Relaxed structures: TiNbCAs

In TiNbCAs, one C atom in 8 (next to 6 Nb) was replaced by B or N. All runs used one cell of 32 atoms, in which the atoms and the lattice relaxed.

TiNbCAs (P-3m1), relaxed in r2SCAN+SOC:
{"group": "P-3m1", "cell": {"a": 3.281, "c": 11.864}, "sites": [["As", "2d", "1/3", "2/3", 0.246], ["C", "1a", 0, 0, 0], ["C", "1b", 0, 0, 0.5], ["Nb", "2d", "1/3", "2/3", 0.5973], ["Ti", "2d", "1/3", "2/3", 0.9061]]}

TiNbCAs (P-3m1), relaxed in HISS:
{"group": "P-3m1", "cell": {"a": 3.247, "c": 11.764}, "sites": [["As", "2d", "1/3", "2/3", 0.2458], ["C", "1a", 0, 0, 0], ["C", "1b", 0, 0, 0.5], ["Nb", "2d", "1/3", "2/3", 0.5971], ["Ti", "2d", "1/3", "2/3", 0.9059]]}

TiNbCAs (P-3m1), relaxed in HSE06:
{"group": "P-3m1", "cell": {"a": 3.253, "c": 11.837}, "sites": [["As", "2d", "1/3", "2/3", 0.7539], ["C", "1a", 0, 0, 0], ["C", "1b", 0, 0, 0.5], ["Nb", "2d", "1/3", "2/3", 0.4029], ["Ti", "2d", "1/3", "2/3", 0.0938]]}

B substituting for C (next to 6 Nb) in TiNbCAs (P-3m1), 1 in 8, relaxed in r2SCAN:
{"group": "P-3m1", "cell": {"a": 6.577, "c": 11.867}, "sites": [["As", "2d", "1/3", "2/3", 0.2445], ["As", "6i", 0.1669, 0.3338, 0.7544], ["B", "1b", 0, 0, 0.5], ["C", "1a", 0, 0, 0], ["C", "3e", 0, 0.5, 0], ["C", "3f", 0, 0.5, 0.5], ["Nb", "2d", "1/3", "2/3", 0.5974], ["Nb", "6i", 0.1683, 0.3367, 0.4007], ["Ti", "2d", "1/3", "2/3", 0.9058], ["Ti", "6i", 0.1664, 0.3328, 0.0943]]}

B substituting for C (next to 6 Nb) in TiNbCAs (P-3m1), 1 in 8, relaxed in PBEsol:
{"group": "P-3m1", "cell": {"a": 6.497, "c": 11.862}, "sites": [["As", "2d", "1/3", "2/3", 0.244], ["As", "6i", 0.1668, 0.3337, 0.7548], ["B", "1b", 0, 0, 0.5], ["C", "1a", 0, 0, 0], ["C", "3e", 0, 0.5, 0], ["C", "3f", 0, 0.5, 0.5], ["Nb", "2d", "1/3", "2/3", 0.5975], ["Nb", "6i", 0.1688, 0.3375, 0.4006], ["Ti", "2d", "1/3", "2/3", 0.9065], ["Ti", "6i", 0.1664, 0.3328, 0.0936]]}

B substituting for C (next to 6 Nb) in TiNbCAs (P-3m1), 1 in 8, relaxed in r2SCAN+SOC:
{"group": "P-3m1", "cell": {"a": 6.577, "c": 11.865}, "sites": [["As", "2d", "1/3", "2/3", 0.2445], ["As", "6i", 0.1669, 0.3338, 0.7544], ["B", "1b", 0, 0, 0.5], ["C", "1a", 0, 0, 0], ["C", "3e", 0, 0.5, 0], ["C", "3f", 0, 0.5, 0.5], ["Nb", "2d", "1/3", "2/3", 0.5974], ["Nb", "6i", 0.1683, 0.3367, 0.4008], ["Ti", "2d", "1/3", "2/3", 0.9058], ["Ti", "6i", 0.1664, 0.3328, 0.0943]]}

B substituting for C (next to 6 Nb) in TiNbCAs (P-3m1), 1 in 8, relaxed in HISS:
{"group": "P-3m1", "cell": {"a": 6.511, "c": 11.763}, "sites": [["As", "2d", "1/3", "2/3", 0.2442], ["As", "6i", 0.167, 0.3339, 0.7547], ["B", "1b", 0, 0, 0.5], ["C", "1a", 0, 0, 0], ["C", "3e", 0, 0.5, 0], ["C", "3f", 0, 0.5, 0.5], ["Nb", "2d", "1/3", "2/3", 0.5972], ["Nb", "6i", 0.1684, 0.3368, 0.4009], ["Ti", "2d", "1/3", "2/3", 0.9056], ["Ti", "6i", 0.1664, 0.3328, 0.0946]]}

B substituting for C (next to 6 Nb) in TiNbCAs (P-3m1), 1 in 8, relaxed in HSE06:
{"group": "P-3m1", "cell": {"a": 6.524, "c": 11.832}, "sites": [["As", "2d", "1/3", "2/3", 0.2445], ["As", "6i", 0.1669, 0.3338, 0.7544], ["B", "1b", 0, 0, 0.5], ["C", "1a", 0, 0, 0], ["C", "3e", 0, 0.5, 0], ["C", "3f", 0, 0.5, 0.5], ["Nb", "2d", "1/3", "2/3", 0.5972], ["Nb", "6i", 0.1686, 0.3371, 0.4009], ["Ti", "2d", "1/3", "2/3", 0.9059], ["Ti", "6i", 0.1664, 0.3328, 0.0942]]}

N substituting for C (next to 6 Nb) in TiNbCAs (P-3m1), 1 in 8, relaxed in r2SCAN:
{"group": "P-3m1", "cell": {"a": 6.557, "c": 11.858}, "sites": [["As", "2d", "1/3", "2/3", 0.2476], ["As", "6i", 0.1662, 0.3325, 0.7537], ["C", "1a", 0, 0, 0], ["C", "3e", 0, 0.5, 0], ["C", "3f", 0, 0.5, 0.5], ["N", "1b", 0, 0, 0.5], ["Nb", "2d", "1/3", "2/3", 0.5977], ["Nb", "6i", 0.1674, 0.3349, 0.4039], ["Ti", "2d", "1/3", "2/3", 0.9064], ["Ti", "6i", 0.1666, 0.3332, 0.0938]]}

N substituting for C (next to 6 Nb) in TiNbCAs (P-3m1), 1 in 8, relaxed in PBEsol:
{"group": "P-3m1", "cell": {"a": 6.475, "c": 11.86}, "sites": [["As", "2d", "1/3", "2/3", 0.247], ["As", "6i", 0.1664, 0.3327, 0.7542], ["C", "1a", 0, 0, 0], ["C", "3e", 0, 0.5, 0], ["C", "3f", 0, 0.5, 0.5], ["N", "1b", 0, 0, 0.5], ["Nb", "2d", "1/3", "2/3", 0.5977], ["Nb", "6i", 0.1669, 0.3337, 0.4037], ["Ti", "2d", "1/3", "2/3", 0.907], ["Ti", "6i", 0.1666, 0.3333, 0.0931]]}

N substituting for C (next to 6 Nb) in TiNbCAs (P-3m1), 1 in 8, relaxed in r2SCAN+SOC:
{"group": "P-3m1", "cell": {"a": 6.558, "c": 11.853}, "sites": [["As", "2d", "1/3", "2/3", 0.2475], ["As", "6i", 0.1662, 0.3325, 0.7537], ["C", "1a", 0, 0, 0], ["C", "3e", 0, 0.5, 0], ["C", "3f", 0, 0.5, 0.5], ["N", "1b", 0, 0, 0.5], ["Nb", "2d", "1/3", "2/3", 0.5977], ["Nb", "6i", 0.1674, 0.3348, 0.4039], ["Ti", "2d", "1/3", "2/3", 0.9064], ["Ti", "6i", 0.1666, 0.3332, 0.0938]]}

N substituting for C (next to 6 Nb) in TiNbCAs (P-3m1), 1 in 8, relaxed in HISS:
{"group": "P-3m1", "cell": {"a": 6.487, "c": 11.761}, "sites": [["As", "2d", "1/3", "2/3", 0.2472], ["As", "6i", 0.1663, 0.3325, 0.754], ["C", "1a", 0, 0, 0], ["C", "3e", 0, 0.5, 0], ["C", "3f", 0, 0.5, 0.5], ["N", "1b", 0, 0, 0.5], ["Nb", "2d", "1/3", "2/3", 0.5975], ["Nb", "6i", 0.1674, 0.3347, 0.4041], ["Ti", "2d", "1/3", "2/3", 0.9062], ["Ti", "6i", 0.1666, 0.3332, 0.0941]]}

N substituting for C (next to 6 Nb) in TiNbCAs (P-3m1), 1 in 8, relaxed in HSE06:
{"group": "P-3m1", "cell": {"a": 6.499, "c": 11.836}, "sites": [["As", "2d", "1/3", "2/3", 0.2475], ["As", "6i", 0.1663, 0.3326, 0.7536], ["C", "1a", 0, 0, 0], ["C", "3e", 0, 0.5, 0], ["C", "3f", 0, 0.5, 0.5], ["N", "1b", 0, 0, 0.5], ["Nb", "2d", "1/3", "2/3", 0.5974], ["Nb", "6i", 0.1672, 0.3343, 0.4041], ["Ti", "2d", "1/3", "2/3", 0.9066], ["Ti", "6i", 0.1666, 0.3332, 0.0936]]}
